Relaxed structures: LiCa2NTe

One point defect at a time was put into LiCa2NTe: Li vacancy; Te vacancy; Cu interstitial. The perfect cell has 30 atoms. Its lattice was held, and the atoms relaxed.

A neutral Li vacancy in LiCa2NTe (P4/mmm), 30-atom cell, spin-polarized, relaxed in r2SCAN (VASP):
{"group": "I4/mmm", "cell": {"a": 6.912, "c": 25.613}, "sites": [["Ca", "8f", 0.25, 0.25, 0.25], ["Ca", "16m", 0.2449, 0.2449, 0.083], ["Li", "2b", 0, 0, 0.5], ["Li", "4e", 0, 0, 0.1709], ["Li", "4e", 0, 0, 0.3341], ["N", "4e", 0, 0, 0.0939], ["N", "4e", 0, 0, 0.2515], ["N", "4e", 0, 0, 0.4167], ["Te", "4c", 0, 0.5, 0], ["Te", "8g", 0, 0.5, 0.167]]}

A neutral Li vacancy in LiCa2NTe (P4/mmm), 30-atom cell, spin-polarized, relaxed in PBEsol (VASP):
{"group": "I4/mmm", "cell": {"a": 6.842, "c": 25.4}, "sites": [["Ca", "8f", 0.25, 0.25, 0.25], ["Ca", "16m", 0.245, 0.245, 0.0828], ["Li", "2b", 0, 0, 0.5], ["Li", "4e", 0, 0, 0.1708], ["Li", "4e", 0, 0, 0.3345], ["N", "4e", 0, 0, 0.0932], ["N", "4e", 0, 0, 0.2516], ["N", "4e", 0, 0, 0.4169], ["Te", "4c", 0, 0.5, 0], ["Te", "8g", 0, 0.5, 0.1669]]}

A neutral Te vacancy in LiCa2NTe (P4/mmm), 30-atom cell, relaxed in r2SCAN (VASP):
{"group": "I4/mmm", "cell": {"a": 6.912, "c": 25.613}, "sites": [["Ca", "8f", 0.25, 0.25, 0.25], ["Ca", "16m", 0.2483, 0.2483, 0.0811], ["Li", "4c", 0, 0.5, 0], ["Li", "8g", 0, 0.5, 0.1662], ["N", "4d", 0, 0.5, 0.25], ["N", "8g", 0, 0.5, 0.0816], ["Te", "2b", 0, 0, 0.5], ["Te", "4e", 0, 0, 0.1649], ["Te", "4e", 0, 0, 0.3341]]}

A neutral Te vacancy in LiCa2NTe (P4/mmm), 30-atom cell, relaxed in PBEsol (VASP):
{"group": "I4/mmm", "cell": {"a": 6.842, "c": 25.4}, "sites": [["Ca", "8f", 0.25, 0.25, 0.25], ["Ca", "16m", 0.2484, 0.2484, 0.0813], ["Li", "4c", 0, 0.5, 0], ["Li", "8g", 0, 0.5, 0.166], ["N", "4d", 0, 0.5, 0.25], ["N", "8g", 0, 0.5, 0.0818], ["Te", "2b", 0, 0, 0.5], ["Te", "4e", 0, 0, 0.1651], ["Te", "4e", 0, 0, 0.3343]]}

A neutral Cu interstitial in LiCa2NTe (P4/mmm), 30-atom cell, relaxed in r2SCAN (VASP):
{"group": "Fmm2", "cell": {"a": 9.776, "b": 25.613, "c": 9.776}, "sites": [["Ca", "8b", 0.25, 0.25, 0.0012], ["Ca", "8c", 0, 0.0864, 0.7603], ["Ca", "8c", 0, 0.0903, 0.2404], ["Ca", "8c", 0, 0.2492, 0.2515], ["Ca", "16e", 0.2472, 0.0804, 0.5007], ["Cu", "4a", 0, 0, 0.5901], ["Li", "4a", 0, 0, 0.0053], ["Li", "4a", 0, 0, 0.3817], ["Li", "8c", 0, 0.1687, 0.9976], ["Li", "8c", 0, 0.1697, 0.506], ["N", "8c", 0, 0.0736, 0.4987], ["N", "8c", 0, 0.0838, 0.0015], ["N", "8c", 0, 0.2495, 0.5013], ["Te", "8d", 0.2483, 0, 0.2497], ["Te", "16e", 0.2475, 0.1667, 0.7509]]}

A neutral Cu interstitial in LiCa2NTe (P4/mmm), 30-atom cell, relaxed in PBEsol (VASP):
{"group": "Fmm2", "cell": {"a": 9.676, "b": 25.4, "c": 9.676}, "sites": [["Ca", "8b", 0.25, 0.25, 0.0011], ["Ca", "8c", 0, 0.0868, 0.7604], ["Ca", "8c", 0, 0.0908, 0.2409], ["Ca", "8c", 0, 0.2489, 0.2512], ["Ca", "16e", 0.2474, 0.0803, 0.5009], ["Cu", "4a", 0, 0, 0.5921], ["Li", "4a", 0, 0, 0.0055], ["Li", "4a", 0, 0, 0.3809], ["Li", "8c", 0, 0.1682, 0.9964], ["Li", "8c", 0, 0.1684, 0.5065], ["N", "8c", 0, 0.0734, 0.4981], ["N", "8c", 0, 0.0837, 0.0017], ["N", "8c", 0, 0.2494, 0.5011], ["Te", "8d", 0.2491, 0, 0.7497], ["Te", "16e", 0.2471, 0.1667, 0.7508]]}
